Relaxed structures: Y2O3

Films of Y2O3 with (100) faces were cut to different thicknesses. Each has the bulk's composition, and bare surfaces. The in-plane lattice was held at the bulk's, and all atoms relaxed.

The (100) surface of Y2O3 (C2/m), 4.5 Å film, relaxed in PBEsol:
10
Lattice="3.4709 0 0 0 8.558 0 0 0 16.3195" pbc="T T F"
O 0 2.293 6.351
Y 1.735 3.629 6.755
O 0 7.916 7.095
Y 1.735 0.583 7.385
O 0 4.79 7.664
O 1.735 2.547 8.656
Y 0 6.754 8.934
O 1.735 7.978 9.225
Y 0 3.708 9.565
O 1.735 5.044 9.969

The (100) surface of Y2O3 (C2/m), 11.3 Å film, relaxed in PBEsol:
25
Lattice="3.4709 0 0 0 8.558 0 0 0 23.1274" pbc="T T F"
O 0 2.182 6.425
Y 1.735 3.613 6.889
O 0 7.855 7.025
Y 1.735 0.562 7.234
O 0 4.748 7.636
O 1.735 2.493 8.757
Y 0 6.635 8.841
O 1.735 8.004 9.14
Y 0 3.532 9.795
O 1.735 5.205 9.834
Y 1.735 0.415 11.106
O 0 1.77 11.156
O 0 7.337 11.564
O 0 4.346 11.971
Y 1.735 5.701 12.022
O 1.735 0.911 13.293
Y 0 2.584 13.332
O 1.735 6.67 13.988
Y 0 8.039 14.286
O 1.735 3.623 14.37
O 0 1.368 15.491
Y 1.735 5.554 15.894
O 0 6.818 16.103
Y 1.735 2.503 16.238
O 0 3.934 16.702

The (100) surface of Y2O3 (C2/m), 18.2 Å film, relaxed in PBEsol:
40
Lattice="3.4709 0 0 0 8.558 0 0 0 29.9352" pbc="T T F"
O 0 2.166 6.442
Y 1.735 3.6 6.91
O 0 7.844 7.015
Y 1.735 0.552 7.231
O 0 4.742 7.628
O 1.735 2.476 8.783
Y 0 6.628 8.826
O 1.735 7.996 9.137
Y 0 3.53 9.817
O 1.735 5.201 9.813
Y 1.735 0.461 11.084
O 0 1.795 11.184
O 0 7.368 11.585
O 0 4.357 11.98
Y 1.735 5.708 11.993
O 1.735 0.882 13.282
Y 0 2.614 13.422
O 1.735 6.649 13.945
Y 0 8.043 14.143
O 1.735 3.59 14.408
O 0 1.304 15.527
Y 1.735 5.41 15.793
O 0 6.804 15.99
Y 1.735 2.281 16.513
O 0 4.013 16.653
Y 0 7.745 17.943
O 1.735 0.537 17.955
O 1.735 6.085 18.35
O 1.735 3.1 18.751
Y 0 4.434 18.851
Y 1.735 1.365 20.118
O 0 8.252 20.122
O 0 5.457 20.798
Y 1.735 6.825 21.11
O 0 2.419 21.153
O 1.735 0.153 22.307
Y 0 4.343 22.704
O 1.735 5.609 22.92
Y 0 1.294 23.026
O 1.735 2.729 23.494
